Computed properties of Li4CTe6O (P-62m)

This crystal was derived from Li4CS6O (P31m; itself made from Li2PS3 by substitution) by replacing S by Te.

VASP relaxed the cell in PBE, with PBE PAW potentials (Li_sv, C, O, Te), a 520 eV cutoff, Gaussian smearing of 0.1 eV. That geometry also served for rSCAN (VASP). A copy was also relaxed with the machine-learned potential MACE-MPA-0.

Computing times, on virtual CPUs of a shared server
Method | k-points | One run
PBE (VASP) | 6×6×4 | 3.4 min on 1 CPU
rSCAN (VASP) | 6×6×4 | 6.2 min on 2 CPUs
MACE-MPA-0 | n/a | under 1 s on 1 CPU
One run is the wall time to compute the 12-atom cell from scratch, at fixed geometry with those k-points, plus any analysis of its bands, orbitals and charges, which differs between methods.

A machine-learned potential finds that this structure, once disturbed, distorts and gains at least 31 meV per atom. The density of states is a broadened average over interpolated bands, and can be 20% or more from the value at the Fermi level itself. The orbitals' densities at the program's own Fermi level add up to more than the PBE density of states. Two such values in three are over 10% too low, and some by half. The formation energy's elemental references include diamond-cubic C.

data_Li4CTe6O
_symmetry_space_group_name_H-M 'P-62m'
_symmetry_Int_Tables_number 189
_cell_length_a 6.422
_cell_length_b 6.422
_cell_length_c 7.94
_cell_angle_alpha 90
_cell_angle_beta 90
_cell_angle_gamma 120
loop_
_atom_site_label
_atom_site_fract_x
_atom_site_fract_y
_atom_site_fract_z
Li1 0.3333 0.6667 0.2515
C1 0 0 0
O1 0 0 0.5
Te1 0 0.6768 0
Te2 0 0.3424 0.5

Property | PBE | MACE-MPA-0 | rSCAN
Formation energy (eV/atom) | −0.252 | −0.313 | n/a
Volume per atom (Å³) | 23.63 | 23.60 | n/a
Density of states within 0.4 eV of E_F (states/eV per atom) | 0.41 | n/a | 0.36

It has no band gap in PBE, and the states at the Fermi level are mainly Te p.

At 0 K, MACE-MPA-0 finds it unstable, with imaginary vibration at the zone centre (down to 124i cm⁻¹).